Relaxed structures: Ga5P4As

In Ga5P4As, one As atom in 4 was replaced by Ge or Sb. All runs used one cell of 40 atoms, in which the atoms and the lattice relaxed.

Ge substituting for As in Ga5P4As (I-4), 1 in 4, relaxed in PBE (VASP):
{"group": "I-4", "cell": {"a": 12.423, "c": 11.103}, "sites": [["As", "2b", 0, 0, 0.5], ["As", "2c", 0, 0.5, 0.25], ["As", "2d", 0, 0.5, 0.75], ["Ga", "8g", 0.0503, 0.8487, 0.1279], ["Ga", "8g", 0.0507, 0.3464, 0.3798], ["Ga", "8g", 0.051, 0.8462, 0.6293], ["Ga", "8g", 0.0511, 0.3458, 0.8788], ["Ga", "8g", 0.2487, 0.7503, 0.8753], ["Ge", "2a", 0, 0, 0], ["P", "8g", 0.1003, 0.7008, 0.0009], ["P", "8g", 0.1008, 0.2013, 0.2507], ["P", "8g", 0.1017, 0.2007, 0.7494], ["P", "8g", 0.1017, 0.7009, 0.5001]]}

Sb substituting for As in Ga5P4As (I-4), 1 in 4, relaxed in PBE (VASP):
{"group": "I-4", "cell": {"a": 12.462, "c": 11.151}, "sites": [["As", "2b", 0, 0, 0.5], ["As", "2c", 0, 0.5, 0.25], ["As", "2d", 0, 0.5, 0.75], ["Ga", "8g", 0.0497, 0.3471, 0.3808], ["Ga", "8g", 0.0511, 0.8467, 0.6288], ["Ga", "8g", 0.052, 0.3462, 0.8784], ["Ga", "8g", 0.0532, 0.8388, 0.1364], ["Ga", "8g", 0.2482, 0.7506, 0.8768], ["P", "8g", 0.0997, 0.6989, 0.0004], ["P", "8g", 0.1017, 0.2026, 0.2526], ["P", "8g", 0.1022, 0.7013, 0.5006], ["P", "8g", 0.1023, 0.2024, 0.7473], ["Sb", "2a", 0, 0, 0]]}
